Relaxed structures: Sr2CaAu2

One point defect at a time was put into Sr2CaAu2: Sr-on-Ca antisite; Sr vacancy; Au vacancy. The perfect cell has 40 atoms. Its lattice was held, and the atoms relaxed.

Sr2CaAu2 (P4/mbm), relaxed in r2SCAN:
{"group": "P4/mbm", "cell": {"a": 8.208, "c": 4.542}, "sites": [["Au", "4h", 0.1323, 0.6323, 0.5], ["Ca", "2b", 0, 0, 0.5], ["Sr", "4g", 0.1644, 0.3356, 0]]}

A neutral Sr-on-Ca antisite in Sr2CaAu2 (P4/mbm), 40-atom cell, relaxed in r2SCAN:
{"group": "I4/m", "cell": {"a": 11.608, "c": 18.167}, "sites": [["Au", "8h", 0.1173, 0.7505, 0.5], ["Au", "8h", 0.1203, 0.7449, 0], ["Au", "16i", 0.1173, 0.75, 0.2497], ["Ca", "2b", 0, 0, 0.5], ["Ca", "4c", 0, 0.5, 0], ["Ca", "4d", 0, 0.5, 0.25], ["Ca", "4e", 0, 0, 0.2493], ["Sr", "2a", 0, 0, 0], ["Sr", "16i", 0.0853, 0.2495, 0.3746], ["Sr", "16i", 0.0862, 0.2525, 0.1258]]}

A neutral Sr-on-Ca antisite in Sr2CaAu2 (P4/mbm), 40-atom cell, relaxed in PBEsol:
{"group": "I4/m", "cell": {"a": 11.441, "c": 17.964}, "sites": [["Au", "8h", 0.1189, 0.7505, 0.5], ["Au", "8h", 0.122, 0.7448, 0], ["Au", "16i", 0.1194, 0.7501, 0.2496], ["Ca", "2b", 0, 0, 0.5], ["Ca", "4c", 0, 0.5, 0], ["Ca", "4d", 0, 0.5, 0.25], ["Ca", "4e", 0, 0, 0.2491], ["Sr", "2a", 0, 0, 0], ["Sr", "16i", 0.0843, 0.2494, 0.3745], ["Sr", "16i", 0.0853, 0.2523, 0.1256]]}

A neutral Sr vacancy in Sr2CaAu2 (P4/mbm), 40-atom cell, relaxed in r2SCAN:
{"group": "Imm2", "cell": {"a": 11.608, "b": 18.167, "c": 11.608}, "sites": [["Au", "4d", 0, 0.1253, 0.1399], ["Au", "4d", 0, 0.1309, 0.8792], ["Au", "4d", 0, 0.3768, 0.8672], ["Au", "4d", 0, 0.3786, 0.1285], ["Au", "8e", 0.1304, 0.1323, 0.4938], ["Au", "8e", 0.1387, 0.3773, 0.4981], ["Ca", "8e", 0.23, 0.1174, 0.7442], ["Ca", "8e", 0.2468, 0.1252, 0.2513], ["Sr", "2a", 0, 0, 0.3619], ["Sr", "2b", 0, 0.5, 0.3336], ["Sr", "2b", 0, 0.5, 0.662], ["Sr", "4c", 0.1605, 0, 0.0063], ["Sr", "4c", 0.1648, 0.5, 0.9962], ["Sr", "4d", 0, 0.2562, 0.6624], ["Sr", "4d", 0, 0.2589, 0.3325], ["Sr", "8e", 0.1644, 0.2508, 0.0007]]}

A neutral Sr vacancy in Sr2CaAu2 (P4/mbm), 40-atom cell, relaxed in PBEsol:
{"group": "Imm2", "cell": {"a": 11.441, "b": 17.964, "c": 11.441}, "sites": [["Au", "4d", 0, 0.1248, 0.1384], ["Au", "4d", 0, 0.1303, 0.8801], ["Au", "4d", 0, 0.3765, 0.869], ["Au", "4d", 0, 0.3784, 0.1278], ["Au", "8e", 0.1288, 0.1319, 0.4939], ["Au", "8e", 0.1353, 0.3771, 0.4978], ["Ca", "8e", 0.2316, 0.1174, 0.7445], ["Ca", "8e", 0.2478, 0.1253, 0.2513], ["Sr", "2a", 0, 0, 0.3587], ["Sr", "2b", 0, 0.5, 0.333], ["Sr", "2b", 0, 0.5, 0.6631], ["Sr", "4c", 0.1617, 0, 0.006], ["Sr", "4c", 0.1656, 0.5, 0.9961], ["Sr", "4d", 0, 0.255, 0.6636], ["Sr", "4d", 0, 0.2578, 0.332], ["Sr", "8e", 0.1652, 0.2504, 0.0009]]}

A neutral Au vacancy in Sr2CaAu2 (P4/mbm), 40-atom cell, relaxed in r2SCAN:
{"group": "Imm2", "cell": {"a": 11.608, "b": 18.167, "c": 11.608}, "sites": [["Au", "2a", 0, 0, 0.1383], ["Au", "2b", 0, 0.5, 0.1297], ["Au", "2b", 0, 0.5, 0.8672], ["Au", "4c", 0.1337, 0, 0.5037], ["Au", "4c", 0.1337, 0.5, 0.4977], ["Au", "4d", 0, 0.2466, 0.8671], ["Au", "4d", 0, 0.2498, 0.1332], ["Au", "8e", 0.1337, 0.2505, 0.5007], ["Ca", "4c", 0.2396, 0.5, 0.2447], ["Ca", "4c", 0.249, 0.5, 0.7512], ["Ca", "8e", 0.2494, 0.2486, 0.7504], ["Sr", "4d", 0, 0.1259, 0.3358], ["Sr", "4d", 0, 0.1266, 0.6595], ["Sr", "4d", 0, 0.3741, 0.3361], ["Sr", "4d", 0, 0.375, 0.6645], ["Sr", "8e", 0.1635, 0.3736, 0.9982], ["Sr", "8e", 0.1652, 0.1245, 0.003]]}

A neutral Au vacancy in Sr2CaAu2 (P4/mbm), 40-atom cell, relaxed in PBEsol:
{"group": "Imm2", "cell": {"a": 11.441, "b": 17.964, "c": 11.441}, "sites": [["Au", "2a", 0, 0, 0.1364], ["Au", "2b", 0, 0.5, 0.1282], ["Au", "2b", 0, 0.5, 0.869], ["Au", "4c", 0.1314, 0.5, 0.4979], ["Au", "4c", 0.1316, 0, 0.5036], ["Au", "4d", 0, 0.2466, 0.8693], ["Au", "4d", 0, 0.2497, 0.1308], ["Au", "8e", 0.1316, 0.2505, 0.5007], ["Ca", "4c", 0.2401, 0.5, 0.2451], ["Ca", "4c", 0.249, 0.5, 0.7511], ["Ca", "8e", 0.2495, 0.2486, 0.7504], ["Sr", "4d", 0, 0.1259, 0.3349], ["Sr", "4d", 0, 0.1267, 0.6605], ["Sr", "4d", 0, 0.3742, 0.3351], ["Sr", "4d", 0, 0.3749, 0.6655], ["Sr", "8e", 0.1646, 0.3738, 0.9983], ["Sr", "8e", 0.1663, 0.1245, 0.003]]}
